Relaxed structures: MnC2O6

Sheets with different numbers of (100) layers were taken from layered MnC2O6, stacked as in the bulk. Indices refer to the conventional cell of the ordered crystal (P21/c). Each sheet stands free in vacuum, and its atoms and in-plane lattice relaxed.

MnC2O6 (P21/c), spin-polarized, relaxed in PBE+D3(BJ) (VASP):
{"group": "P2_1/c", "cell": {"a": 4.849, "b": 6.781, "c": 7.765, "beta": 98.58}, "sites": [["C", "4e", 0.1083, 0.6999, 0.2755], ["Mn", "2a", 0, 0, 0], ["O", "4e", 0.1271, 0.2119, 0.1626], ["O", "4e", 0.1843, 0.6929, 0.6562], ["O", "4e", 0.2726, 0.5617, 0.3498]]}

A sheet of MnC2O6 (P21/c), 1 layer, spin-polarized, relaxed in PBE+D3(BJ) (VASP):
18
Lattice="7.7342 0 0 0 6.7912 0 0 0 15.6132" pbc="T T F"
O 1.353 0.426 6.49
O 5.22 2.97 6.49
O 6.634 1.279 6.902
O 2.767 2.116 6.902
O 2.713 4.845 7.207
O 6.58 5.342 7.207
C 1.801 1.371 7.273
C 5.668 2.024 7.273
Mn 0 0 7.807
Mn 3.867 3.396 7.807
C 2.066 4.767 8.34
C 5.934 5.42 8.34
O 1.154 1.449 8.406
O 5.021 1.946 8.406
O 4.967 4.675 8.711
O 1.1 5.512 8.711
O 2.514 3.821 9.123
O 6.381 6.365 9.123

A sheet of MnC2O6 (P21/c), 2 layers, spin-polarized, relaxed in PBE+D3(BJ) (VASP):
36
Lattice="7.7534 0 0 0 6.7799 0 0 0 20.4071" pbc="T T F"
O 1.366 0.42 6.442
O 5.243 2.97 6.442
O 6.675 1.295 6.859
O 2.798 2.095 6.859
O 2.719 4.825 7.149
O 6.596 5.345 7.149
C 1.823 1.36 7.227
C 5.7 2.03 7.227
Mn 0.011 0.002 7.759
Mn 3.888 3.388 7.759
C 2.072 4.748 8.281
C 5.948 5.422 8.281
O 1.178 1.44 8.361
O 5.054 1.95 8.361
O 4.972 4.688 8.648
O 1.096 5.482 8.648
O 2.528 3.811 9.07
O 6.405 6.359 9.07
O 0.619 0.421 11.337
O 4.496 2.969 11.337
O 5.928 1.298 11.759
O 2.051 2.092 11.759
O 1.969 4.83 12.046
O 5.846 5.34 12.046
C 1.075 1.358 12.126
C 4.952 2.032 12.126
Mn 3.136 3.392 12.648
Mn 7.013 6.778 12.648
C 1.324 4.75 13.18
C 5.2 5.42 13.18
O 0.428 1.435 13.258
O 4.305 1.955 13.258
O 4.225 4.685 13.548
O 0.349 5.485 13.548
O 1.781 3.81 13.965
O 5.658 6.36 13.965
